Relaxed structures: YCuO2

In YCuO2, one Y atom in 7 was replaced by Ti, La or Hf. All runs used one cell of 28 atoms, in which the atoms and the lattice relaxed.

YCuO2 (R-3m), relaxed in r2SCAN+D3(BJ):
{"group": "R-3m", "cell": {"a": 3.519, "c": 16.975}, "sites": [["Cu", "3b", 0, 0, 0.5], ["O", "6c", 0, 0, 0.3937], ["Y", "3a", 0, 0, 0]]}

YCuO2 (R-3m), relaxed in HISS:
{"group": "R-3m", "cell": {"a": 3.518, "c": 17.067}, "sites": [["Cu", "3b", 0, 0, 0.5], ["O", "6c", 0, 0, 0.3937], ["Y", "3a", 0, 0, 0]]}

Ti substituting for Y in YCuO2 (R-3m), 1 in 7, spin-polarized, relaxed in r2SCAN (doubtful):
{"group": "R-3", "cell": {"a": 9.17, "c": 17.014}, "sites": [["Cu", "3b", 0, 0, 0.5], ["Cu", "18f", 0.0422, 0.2207, 0.1665], ["O", "6c", 0, 0, 0.3942], ["O", "18f", 0.0423, 0.217, 0.06], ["O", "18f", 0.0496, 0.2382, 0.2729], ["Ti", "3a", 0, 0, 0], ["Y", "18f", 0.0523, 0.2438, 0.6659]]}

Ti substituting for Y in YCuO2 (R-3m), 1 in 7, spin-polarized, relaxed in PBEsol:
{"group": "R-3", "cell": {"a": 9.135, "c": 16.849}, "sites": [["Cu", "3b", 0, 0, 0.5], ["Cu", "18f", 0.0424, 0.221, 0.1659], ["O", "6c", 0, 0, 0.3937], ["O", "18f", 0.0422, 0.2165, 0.0588], ["O", "18f", 0.0501, 0.2384, 0.2729], ["Ti", "3a", 0, 0, 0], ["Y", "18f", 0.052, 0.2433, 0.6661]]}

Ti substituting for Y in YCuO2 (R-3m), 1 in 7, spin-polarized, relaxed in r2SCAN+D3(BJ):
{"group": "R-3", "cell": {"a": 9.131, "c": 16.991}, "sites": [["Cu", "3b", 0, 0, 0.5], ["Cu", "18f", 0.0421, 0.2205, 0.1665], ["O", "6c", 0, 0, 0.3942], ["O", "18f", 0.0422, 0.2167, 0.0601], ["O", "18f", 0.0498, 0.2384, 0.2728], ["Ti", "3a", 0, 0, 0], ["Y", "18f", 0.0524, 0.2438, 0.6659]]}

Ti substituting for Y in YCuO2 (R-3m), 1 in 7, spin-polarized, relaxed in HISS:
{"group": "R-3", "cell": {"a": 9.167, "c": 17.02}, "sites": [["Cu", "3b", 0, 0, 0.5], ["Cu", "18f", 0.0455, 0.8187, 0.1656], ["O", "6c", 0, 0, 0.3939], ["O", "18f", 0.0433, 0.8231, 0.0588], ["O", "18f", 0.0497, 0.8111, 0.2723], ["Ti", "3a", 0, 0, 0], ["Y", "18f", 0.0516, 0.8088, 0.6662]]}

La substituting for Y in YCuO2 (R-3m), 1 in 7, relaxed in r2SCAN:
{"group": "R-3", "cell": {"a": 9.465, "c": 16.987}, "sites": [["Cu", "3b", 0, 0, 0.5], ["Cu", "18f", 0.0502, 0.8033, 0.1668], ["La", "3a", 0, 0, 0], ["O", "6c", 0, 0, 0.3932], ["O", "18f", 0.0464, 0.8087, 0.273], ["O", "18f", 0.0514, 0.7987, 0.0606], ["Y", "18f", 0.0443, 0.8101, 0.6672]]}

La substituting for Y in YCuO2 (R-3m), 1 in 7, relaxed in PBEsol:
{"group": "R-3", "cell": {"a": 9.413, "c": 16.87}, "sites": [["Cu", "3b", 0, 0, 0.5], ["Cu", "18f", 0.0503, 0.8034, 0.1668], ["La", "3a", 0, 0, 0], ["O", "6c", 0, 0, 0.393], ["O", "18f", 0.0463, 0.8086, 0.2733], ["O", "18f", 0.0513, 0.7991, 0.0603], ["Y", "18f", 0.0444, 0.81, 0.6671]]}

La substituting for Y in YCuO2 (R-3m), 1 in 7, relaxed in r2SCAN+D3(BJ):
{"group": "R-3", "cell": {"a": 9.427, "c": 16.961}, "sites": [["Cu", "3b", 0, 0, 0.5], ["Cu", "18f", 0.0503, 0.2471, 0.1668], ["La", "3a", 0, 0, 0], ["O", "6c", 0, 0, 0.3933], ["O", "18f", 0.0463, 0.2377, 0.273], ["O", "18f", 0.0515, 0.2528, 0.0607], ["Y", "18f", 0.0443, 0.2342, 0.6672]]}

La substituting for Y in YCuO2 (R-3m), 1 in 7, relaxed in HISS:
{"group": "R-3", "cell": {"a": 9.423, "c": 17.064}, "sites": [["Cu", "3b", 0, 0, 0.5], ["Cu", "18f", 0.0495, 0.8036, 0.167], ["La", "3a", 0, 0, 0], ["O", "6c", 0, 0, 0.3933], ["O", "18f", 0.0463, 0.8088, 0.2731], ["O", "18f", 0.0512, 0.7989, 0.0608], ["Y", "18f", 0.0443, 0.8101, 0.6671]]}

Hf substituting for Y in YCuO2 (R-3m), 1 in 7, relaxed in r2SCAN:
{"group": "R-3", "cell": {"a": 9.284, "c": 16.901}, "sites": [["Cu", "3b", 0, 0, 0.5], ["Cu", "18f", 0.0431, 0.8167, 0.1673], ["Hf", "3a", 0, 0, 0], ["O", "6c", 0, 0, 0.3928], ["O", "18f", 0.0442, 0.8258, 0.0595], ["O", "18f", 0.0481, 0.8087, 0.2745], ["Y", "18f", 0.049, 0.8093, 0.6674]]}

Hf substituting for Y in YCuO2 (R-3m), 1 in 7, relaxed in PBEsol:
{"group": "R-3", "cell": {"a": 9.235, "c": 16.795}, "sites": [["Cu", "3b", 0, 0, 0.5], ["Cu", "18f", 0.0422, 0.2247, 0.1673], ["Hf", "3a", 0, 0, 0], ["O", "6c", 0, 0, 0.3926], ["O", "18f", 0.0445, 0.2195, 0.0593], ["O", "18f", 0.0483, 0.2395, 0.2746], ["Y", "18f", 0.0489, 0.2395, 0.6675]]}

Hf substituting for Y in YCuO2 (R-3m), 1 in 7, relaxed in r2SCAN+D3(BJ):
{"group": "R-3", "cell": {"a": 9.245, "c": 16.88}, "sites": [["Cu", "3b", 0, 0, 0.5], ["Cu", "18f", 0.0428, 0.2264, 0.1672], ["Hf", "3a", 0, 0, 0], ["O", "6c", 0, 0, 0.3928], ["O", "18f", 0.0446, 0.2187, 0.0596], ["O", "18f", 0.0483, 0.2399, 0.2743], ["Y", "18f", 0.049, 0.2397, 0.6677]]}
